Relaxed structures: ZrMnGe2

In ZrMnGe2, one Mn atom in 8 was replaced by V, Zn or Mo. All runs used one cell of 32 atoms, in which the atoms and the lattice relaxed.

ZrMnGe2 (P4/nmm), spin-polarized, relaxed in PBEsol:
{"group": "P4/nmm", "origin": 2, "cell": {"a": 3.729, "c": 9.263}, "sites": [["Ge", "2b", 0.25, 0.75, 0.5], ["Ge", "2c", 0.25, 0.25, 0.8308], ["Mn", "2a", 0.25, 0.75, 0], ["Zr", "2c", 0.25, 0.25, 0.2649]]}

ZrMnGe2 (P4/nmm), spin-polarized, relaxed in HSE06 (doubtful):
{"group": "P4/nmm", "origin": 2, "cell": {"a": 3.826, "c": 9.639}, "sites": [["Ge", "2b", 0.25, 0.75, 0.5], ["Ge", "2c", 0.25, 0.25, 0.8108], ["Mn", "2a", 0.25, 0.75, 0], ["Zr", "2c", 0.25, 0.25, 0.2745]]}

ZrMnGe2 (P4/nmm), spin-polarized, relaxed in HISS (doubtful):
{"group": "P4/nmm", "origin": 2, "cell": {"a": 3.819, "c": 9.665}, "sites": [["Ge", "2b", 0.25, 0.75, 0.5], ["Ge", "2c", 0.25, 0.25, 0.8094], ["Mn", "2a", 0.25, 0.75, 0], ["Zr", "2c", 0.25, 0.25, 0.2752]]}

V substituting for Mn in ZrMnGe2 (P4/nmm), 1 in 8, spin-polarized, relaxed in r2SCAN (doubtful):
{"group": "I-4m2", "cell": {"a": 7.593, "c": 19.203}, "sites": [["Ge", "2c", 0, 0.5, 0.25], ["Ge", "2d", 0, 0.5, 0.75], ["Ge", "4e", 0, 0, 0.2507], ["Ge", "8h", 0.2499, 0.2501, 0.25], ["Ge", "8i", 0, 0.2502, 0.5885], ["Ge", "8i", 0, 0.2517, 0.0927], ["Mn", "2b", 0, 0, 0.5], ["Mn", "4f", 0, 0.5, 0.0003], ["Mn", "8g", 0.2432, 0.2432, 0], ["V", "2a", 0, 0, 0], ["Zr", "8i", 0, 0.2494, 0.8633], ["Zr", "8i", 0, 0.2499, 0.3643]]}

V substituting for Mn in ZrMnGe2 (P4/nmm), 1 in 8, spin-polarized, relaxed in PBEsol (doubtful):
{"group": "I-4m2", "cell": {"a": 7.439, "c": 18.689}, "sites": [["Ge", "2c", 0, 0.5, 0.25], ["Ge", "2d", 0, 0.5, 0.75], ["Ge", "4e", 0, 0, 0.2505], ["Ge", "8h", 0.2499, 0.2501, 0.25], ["Ge", "8i", 0, 0.251, 0.5832], ["Ge", "8i", 0, 0.2537, 0.0886], ["Mn", "2b", 0, 0, 0.5], ["Mn", "4f", 0, 0.5, 0.0007], ["Mn", "8g", 0.245, 0.245, 0], ["V", "2a", 0, 0, 0], ["Zr", "8i", 0, 0.2486, 0.367], ["Zr", "8i", 0, 0.25, 0.8662]]}

Zn substituting for Mn in ZrMnGe2 (P4/nmm), 1 in 8, spin-polarized, relaxed in r2SCAN (doubtful: the reference from which the result counts may be unsound):
{"group": "I-4m2", "cell": {"a": 7.627, "c": 19.158}, "sites": [["Ge", "2c", 0, 0.5, 0.25], ["Ge", "2d", 0, 0.5, 0.75], ["Ge", "4e", 0, 0, 0.2503], ["Ge", "8h", 0.2497, 0.2503, 0.75], ["Ge", "8i", 0, 0.2507, 0.5903], ["Ge", "8i", 0, 0.2526, 0.0921], ["Mn", "2b", 0, 0, 0.5], ["Mn", "4f", 0, 0.5, 0.5003], ["Mn", "8g", 0.2477, 0.2477, 0], ["Zn", "2a", 0, 0, 0], ["Zr", "8i", 0, 0.2487, 0.364], ["Zr", "8i", 0, 0.2488, 0.8637]]}

Zn substituting for Mn in ZrMnGe2 (P4/nmm), 1 in 8, spin-polarized, relaxed in PBEsol:
{"group": "I-4m2", "cell": {"a": 7.47, "c": 18.55}, "sites": [["Ge", "2c", 0, 0.5, 0.25], ["Ge", "2d", 0, 0.5, 0.75], ["Ge", "4e", 0, 0, 0.2498], ["Ge", "8h", 0.2495, 0.2505, 0.75], ["Ge", "8i", 0, 0.2512, 0.5847], ["Ge", "8i", 0, 0.256, 0.0871], ["Mn", "2b", 0, 0, 0.5], ["Mn", "4f", 0, 0.5, 0.0004], ["Mn", "8g", 0.2488, 0.2488, 0.5], ["Zn", "2a", 0, 0, 0], ["Zr", "8i", 0, 0.2472, 0.3671], ["Zr", "8i", 0, 0.2504, 0.8673]]}

Zn substituting for Mn in ZrMnGe2 (P4/nmm), 1 in 8, spin-polarized, relaxed in HSE06:
{"group": "I-4m2", "cell": {"a": 7.655, "c": 19.197}, "sites": [["Ge", "2c", 0, 0.5, 0.25], ["Ge", "2d", 0, 0.5, 0.75], ["Ge", "4e", 0, 0, 0.2502], ["Ge", "8h", 0.2499, 0.2501, 0.75], ["Ge", "8i", 0, 0.2509, 0.5945], ["Ge", "8i", 0, 0.2516, 0.0957], ["Mn", "2b", 0, 0, 0.5], ["Mn", "4f", 0, 0.5, 0.0001], ["Mn", "8g", 0.2489, 0.2489, 0], ["Zn", "2a", 0, 0, 0], ["Zr", "8i", 0, 0.248, 0.3632], ["Zr", "8i", 0, 0.248, 0.8628]]}

Zn substituting for Mn in ZrMnGe2 (P4/nmm), 1 in 8, spin-polarized, relaxed in HISS:
{"group": "I-4m2", "cell": {"a": 7.635, "c": 19.257}, "sites": [["Ge", "2c", 0, 0.5, 0.25], ["Ge", "2d", 0, 0.5, 0.75], ["Ge", "4e", 0, 0, 0.2503], ["Ge", "8h", 0.2499, 0.2501, 0.75], ["Ge", "8i", 0, 0.2508, 0.096], ["Ge", "8i", 0, 0.2511, 0.595], ["Mn", "2b", 0, 0, 0.5], ["Mn", "4f", 0, 0.5, 0.0004], ["Mn", "8g", 0.2491, 0.2491, 0], ["Zn", "2a", 0, 0, 0], ["Zr", "8i", 0, 0.2479, 0.8623], ["Zr", "8i", 0, 0.2479, 0.3629]]}

Mo substituting for Mn in ZrMnGe2 (P4/nmm), 1 in 8, spin-polarized, relaxed in r2SCAN (doubtful):
{"group": "I-4m2", "cell": {"a": 7.598, "c": 19.198}, "sites": [["Ge", "2c", 0, 0.5, 0.25], ["Ge", "2d", 0, 0.5, 0.75], ["Ge", "4e", 0, 0, 0.2503], ["Ge", "8h", 0.2498, 0.2502, 0.25], ["Ge", "8i", 0, 0.2494, 0.5888], ["Ge", "8i", 0, 0.2519, 0.0917], ["Mn", "2b", 0, 0, 0.5], ["Mn", "4f", 0, 0.5, 0.5001], ["Mn", "8g", 0.2472, 0.2472, 0], ["Mo", "2a", 0, 0, 0], ["Zr", "8i", 0, 0.2496, 0.364], ["Zr", "8i", 0, 0.2509, 0.8635]]}

Mo substituting for Mn in ZrMnGe2 (P4/nmm), 1 in 8, spin-polarized, relaxed in PBEsol:
{"group": "I-4m2", "cell": {"a": 7.457, "c": 18.724}, "sites": [["Ge", "2c", 0, 0.5, 0.25], ["Ge", "2d", 0, 0.5, 0.75], ["Ge", "4e", 0, 0, 0.2502], ["Ge", "8h", 0.2499, 0.2501, 0.25], ["Ge", "8i", 0, 0.2508, 0.5838], ["Ge", "8i", 0, 0.2571, 0.0896], ["Mn", "2b", 0, 0, 0.5], ["Mn", "4f", 0, 0.5, 0.0003], ["Mn", "8g", 0.2478, 0.2478, 0], ["Mo", "2a", 0, 0, 0], ["Zr", "8i", 0, 0.2474, 0.3666], ["Zr", "8i", 0, 0.2496, 0.866]]}
